Relaxed structures: SrAl2HfO6

Hydrostatic pressure was applied to SrAl2HfO6. The atoms and the lattice relaxed at each pressure.

SrAl2HfO6 (P4/mmm), at 5 GPa, relaxed in PBEsol:
{"group": "P4/mmm", "cell": {"a": 3.646, "c": 7.301}, "sites": [["Al", "2g", 0, 0, 0.2472], ["Hf", "1c", 0.5, 0.5, 0], ["O", "1a", 0, 0, 0], ["O", "1b", 0, 0, 0.5], ["O", "4i", 0, 0.5, 0.2177], ["Sr", "1d", 0.5, 0.5, 0.5]]}

SrAl2HfO6 (P4/mmm), at 10 GPa, relaxed in PBEsol:
{"group": "P4/mmm", "cell": {"a": 3.621, "c": 7.248}, "sites": [["Al", "2g", 0, 0, 0.2478], ["Hf", "1c", 0.5, 0.5, 0], ["O", "1a", 0, 0, 0], ["O", "1b", 0, 0, 0.5], ["O", "4i", 0, 0.5, 0.2184], ["Sr", "1d", 0.5, 0.5, 0.5]]}

SrAl2HfO6 (P4/mmm), at 15 GPa, relaxed in PBEsol:
{"group": "P4/mmm", "cell": {"a": 3.598, "c": 7.201}, "sites": [["Al", "2g", 0, 0, 0.2484], ["Hf", "1c", 0.5, 0.5, 0], ["O", "1a", 0, 0, 0], ["O", "1b", 0, 0, 0.5], ["O", "4i", 0, 0.5, 0.219], ["Sr", "1d", 0.5, 0.5, 0.5]]}
